Relaxed structures: Hf3Ir2RhAl3

Films of Hf3Ir2RhAl3 with (10-10) faces were cut to different thicknesses. Each has the bulk's composition, and bare surfaces. Indices refer to the conventional cell of the ordered crystal (P-62m). The in-plane lattice was held at the bulk's, and all atoms relaxed.

Hf3Ir2RhAl3 (P-62m), relaxed in PBEsol:
{"group": "P-62m", "cell": {"a": 7.156, "c": 3.385}, "sites": [["Al", "3g", 0, 0.7396, 0.5], ["Hf", "3f", 0, 0.4027, 0], ["Ir", "2d", "1/3", "2/3", 0.5], ["Rh", "1a", 0, 0, 0]]}

Hf3Ir2RhAl3 (P-62m), relaxed in r2SCAN+rVV10:
{"group": "P-62m", "cell": {"a": 7.165, "c": 3.396}, "sites": [["Al", "3g", 0, 0.7407, 0.5], ["Hf", "3f", 0, 0.4039, 0], ["Ir", "2d", "1/3", "2/3", 0.5], ["Rh", "1a", 0, 0, 0]]}

The (10-10) surface of Hf3Ir2RhAl3 (P-62m), 6.2 Å film, relaxed in r2SCAN:
9
Lattice="7.1787 0 0 0 3.4102 0 0 0 17.991" pbc="T T F"
Hf 5.133 0 6.686
Ir 7.096 1.705 7.058
Al 2.568 1.705 7.39
Hf 0.679 0 8.996
Rh 3.713 0 8.996
Al 5.496 1.705 8.996
Al 2.568 1.705 10.601
Ir 7.096 1.705 10.933
Hf 5.133 0 11.305

The (10-10) surface of Hf3Ir2RhAl3 (P-62m), 6.2 Å film, relaxed in PBEsol:
9
Lattice="7.1558 0 0 0 3.385 0 0 0 17.991" pbc="T T F"
Hf 5.118 0 6.69
Ir 7.081 1.692 7.061
Al 2.56 1.692 7.365
Hf 0.678 0 8.996
Rh 3.686 0 8.996
Al 5.474 1.692 8.996
Al 2.56 1.692 10.626
Ir 7.081 1.692 10.93
Hf 5.118 0 11.301

The (10-10) surface of Hf3Ir2RhAl3 (P-62m), 6.2 Å film, relaxed in r2SCAN+rVV10:
9
Lattice="7.1648 0 0 0 3.3963 0 0 0 17.991" pbc="T T F"
Hf 5.119 0 6.684
Ir 7.086 1.698 7.058
Al 2.564 1.698 7.372
Hf 0.681 0 8.996
Rh 3.701 0 8.996
Al 5.485 1.698 8.996
Al 2.564 1.698 10.619
Ir 7.086 1.698 10.933
Hf 5.119 0 11.308

The (10-10) surface of Hf3Ir2RhAl3 (P-62m), 12.4 Å film, relaxed in r2SCAN:
18
Lattice="7.1787 0 0 0 3.4102 0 0 0 24.1881" pbc="T T F"
Hf 5.096 0 6.728
Ir 7.095 1.705 7.051
Al 2.54 1.705 7.2
Rh 3.616 0 8.939
Hf 0.691 0 8.96
Al 5.456 1.705 9.087
Al 2.706 1.705 10.572
Ir 0.025 1.705 11.051
Hf 5.078 0 11.543
Hf 1.489 0 12.645
Ir 3.614 1.705 13.137
Al 6.296 1.705 13.616
Al 1.867 1.705 15.101
Rh 0.027 0 15.249
Hf 4.281 0 15.228
Al 6.129 1.705 16.988
Ir 3.506 1.705 17.137
Hf 1.507 0 17.46

The (10-10) surface of Hf3Ir2RhAl3 (P-62m), 12.4 Å film, relaxed in PBEsol:
18
Lattice="7.1558 0 0 0 3.385 0 0 0 24.1881" pbc="T T F"
Hf 5.095 0 6.742
Ir 7.084 1.692 7.066
Al 2.533 1.692 7.204
Rh 3.599 0 8.943
Hf 0.693 0 8.973
Al 5.443 1.692 9.091
Al 2.685 1.692 10.584
Ir 0.02 1.692 11.059
Hf 5.049 0 11.53
Hf 1.471 0 12.659
Ir 3.598 1.692 13.129
Al 6.263 1.692 13.604
Al 1.865 1.692 15.097
Rh 0.021 0 15.245
Hf 4.271 0 15.215
Al 6.111 1.692 16.984
Ir 3.506 1.692 17.122
Hf 1.517 0 17.446

The (10-10) surface of Hf3Ir2RhAl3 (P-62m), 12.4 Å film, relaxed in r2SCAN+rVV10:
18
Lattice="7.1648 0 0 0 3.3963 0 0 0 24.1881" pbc="T T F"
Hf 5.086 0 6.732
Ir 7.085 1.698 7.057
Al 2.535 1.698 7.192
Rh 3.605 0 8.943
Hf 0.693 0 8.966
Al 5.446 1.698 9.091
Al 2.701 1.698 10.578
Ir 0.025 1.698 11.053
Hf 5.066 0 11.541
Hf 1.484 0 12.647
Ir 3.607 1.698 13.135
Al 6.283 1.698 13.611
Al 1.864 1.698 15.097
Rh 0.023 0 15.245
Hf 4.275 0 15.222
Al 6.118 1.698 16.996
Ir 3.502 1.698 17.131
Hf 1.503 0 17.456

The (10-10) surface of Hf3Ir2RhAl3 (P-62m), 18.6 Å film, relaxed in r2SCAN:
27
Lattice="7.1787 0 0 0 3.4102 0 0 0 30.3852" pbc="T T F"
Hf 5.101 0 6.714
Ir 7.091 1.705 7.042
Al 2.531 1.705 7.206
Rh 3.609 0 8.927
Hf 0.679 0 8.958
Al 5.45 1.705 9.073
Al 2.677 1.705 10.567
Ir 0.009 1.705 11.046
Hf 5.057 0 11.522
Hf 1.476 0 12.675
Ir 3.607 1.705 13.126
Al 6.28 1.705 13.588
Rh 0.022 0 15.193
Hf 4.294 0 15.193
Al 1.871 1.705 15.193
Al 6.28 1.705 16.797
Ir 3.607 1.705 17.259
Hf 1.476 0 17.71
Hf 5.057 0 18.863
Ir 0.009 1.705 19.339
Al 2.677 1.705 19.818
Al 5.45 1.705 21.312
Hf 0.679 0 21.427
Rh 3.609 0 21.459
Al 2.531 1.705 23.179
Ir 7.091 1.705 23.344
Hf 5.101 0 23.671

The (10-10) surface of Hf3Ir2RhAl3 (P-62m), 18.6 Å film, relaxed in PBEsol:
27
Lattice="7.1558 0 0 0 3.385 0 0 0 30.3852" pbc="T T F"
Hf 5.099 0 6.737
Ir 7.08 1.692 7.066
Al 2.524 1.692 7.214
Rh 3.592 0 8.939
Hf 0.682 0 8.98
Al 5.437 1.692 9.088
Al 2.66 1.692 10.587
Ir 0.008 1.692 11.062
Hf 5.029 0 11.52
Hf 1.465 0 12.694
Ir 3.592 1.692 13.13
Al 6.252 1.692 13.582
Rh 0.019 0 15.193
Hf 4.29 0 15.193
Al 1.874 1.692 15.193
Al 6.252 1.692 16.803
Ir 3.592 1.692 17.256
Hf 1.465 0 17.691
Hf 5.029 0 18.865
Ir 0.008 1.692 19.323
Al 2.66 1.692 19.798
Al 5.437 1.692 21.298
Hf 0.682 0 21.406
Rh 3.592 0 21.446
Al 2.524 1.692 23.171
Ir 7.08 1.692 23.319
Hf 5.099 0 23.648

The (10-10) surface of Hf3Ir2RhAl3 (P-62m), 18.6 Å film, relaxed in r2SCAN+rVV10:
27
Lattice="7.1648 0 0 0 3.3963 0 0 0 30.3852" pbc="T T F"
Hf 5.09 0 6.722
Ir 7.08 1.698 7.053
Al 2.526 1.698 7.201
Rh 3.598 0 8.935
Hf 0.681 0 8.97
Al 5.44 1.698 9.082
Al 2.672 1.698 10.578
Ir 0.009 1.698 11.053
Hf 5.045 0 11.525
Hf 1.473 0 12.682
Ir 3.6 1.698 13.129
Al 6.267 1.698 13.588
Rh 0.022 0 15.193
Hf 4.289 0 15.193
Al 1.871 1.698 15.193
Al 6.267 1.698 16.797
Ir 3.6 1.698 17.256
Hf 1.473 0 17.703
Hf 5.045 0 18.86
Ir 0.009 1.698 19.332
Al 2.672 1.698 19.807
Al 5.44 1.698 21.303
Hf 0.681 0 21.415
Rh 3.598 0 21.45
Al 2.526 1.698 23.184
Ir 7.08 1.698 23.332
Hf 5.09 0 23.663
